Zn2InAl2 (I4/mmm)

The starting structure is a calculated one from the Open Quantum Materials Database.

How was it computed?
Structure relaxed by r2SCAN in our DFT code. Relaxed separately: the hybrid HSE06 (our DFT code).

Computing times, on virtual CPUs of a shared AMD EPYC server
Method | k-points | One run
r2SCAN (our DFT code) | 10×10×10 | 42 s on 1 CPU
MS-B86bl (VASP) | 10×10×10 | not given
r2SCAN+SOC (our DFT code) | 10×10×10 | 67 s on 1 CPU
HISS (our DFT code) | 8×8×8 | 41 s on 4 CPUs
HSE06 (our DFT code) | 8×8×8 | 41 s on 4 CPUs
One run is the wall time to compute the 5-atom cell from scratch, at fixed geometry with those k-points, plus any analysis of its bands, orbitals and charges, which differs between methods.

The plasma energy is the unscreened one, from the bands' slopes on the Fermi surface, which was sampled on a fine grid of its own, and not on the k-mesh. It is not the plasmon's energy, which is shifted by transitions between bands. Among metals that have been measured, Drude fits to optical data mostly come within 10% of such values for simple and noble metals. They are up to about 40% lower for transition metals and their compounds, and lower still for strongly correlated ones. The mean over directions is a root mean square, and can be far from the value in any one direction: here the values in the basal plane and along c differ by a factor of up to 1.6. The resistivity is only the part that phonons cause in a perfect, ordered crystal, by the Boltzmann equation with harmonic phonons and no thermal expansion. In tests, half of 74 compounds measured 1.1 to 2 times r2SCAN's value, or 1.2 to 2.1 times PBEsol's, in part from their defects. A quarter measured more, carbides often several times as much, and a few about a third less than was computed. The mean over directions is the inverse of the mean conductivity, and is near a polycrystal's value. HSE06 tends to make a metal's bands too wide and its moments too large, so a GGA is often nearer to measurement.

What does the calculation predict?
Method | Formation energy (eV/atom) | Volume per atom (Å³) | Resistivity from phonons at 300 K (mean over directions), in μΩ cm | Drude plasma energy (mean over directions), in eV
r2SCAN | 0.075 | 18.31 | 7.85 | 8.18
HSE06 | 0.084 | 18.84 | n/a | n/a

It has no band gap in r2SCAN. It has none in HISS or HSE06 either.

What is known of its stability?
At 0 K, r2SCAN finds no imaginary vibration in a supercell of 320 atoms, though the machine-learned potential PET-MAD-S 1.6 finds a vibration that is very soft or unstable. In r2SCAN it is unstable against its elements.

Where are the atoms?
Tetragonal, I4/mmm (No. 139), with a = 3.982 Å, c = 11.553 Å
Al 4d (0, 1/2, 1/4)
Zn 4e (0, 0, 0.3952)
In 2a (0, 0, 0)